Relaxed structures: TiAsSe4

In TiAsSe4, a fraction x of the As atoms was replaced by P. Every composition used one cell of 12 atoms with 2 of these sites, and the atoms and the lattice relaxed.

TiAsSe4 (P2/m), relaxed in rev-vdW-DF2 (Quantum ESPRESSO):
{"group": "P2/m", "cell": {"a": 5.894, "b": 3.53, "c": 6.562, "beta": 90.92}, "sites": [["As", "1f", 0, 0.5, 0.5], ["Se", "2m", 0.2586, 0, 0.3163], ["Se", "2n", 0.2556, 0.5, 0.8386], ["Ti", "1a", 0, 0, 0]]}

Ti2AsPSe8 (C2/m), relaxed in rev-vdW-DF2 (Quantum ESPRESSO):
{"group": "C2/m", "cell": {"a": 11.929, "b": 6.958, "c": 8.723, "beta": 132.12}, "sites": [["As", "2c", 0, 0, 0.5], ["P", "2d", 0, 0.5, 0.5], ["Se", "4i", 0.0383, 0.5, 0.8262], ["Se", "4i", 0.0418, 0, 0.8395], ["Se", "8j", 0.2124, 0.261, 0.6745], ["Ti", "4e", 0.25, 0.25, 0]]}

TiPSe4 (P2/m), relaxed in r2SCAN+D3(BJ) (VASP):
{"group": "P2/m", "cell": {"a": 6.025, "b": 3.439, "c": 6.334, "beta": 91.01}, "sites": [["P", "1f", 0, 0.5, 0.5], ["Se", "2m", 0.239, 0, 0.3362], ["Se", "2n", 0.2448, 0.5, 0.8238], ["Ti", "1a", 0, 0, 0]]}

TiPSe4 (P2/m), relaxed in rev-vdW-DF2 (Quantum ESPRESSO):
{"group": "P2/m", "cell": {"a": 6.015, "b": 3.427, "c": 6.398, "beta": 91.19}, "sites": [["P", "1f", 0, 0.5, 0.5], ["Se", "2m", 0.2435, 0, 0.3327], ["Se", "2n", 0.2495, 0.5, 0.8266], ["Ti", "1a", 0, 0, 0]]}
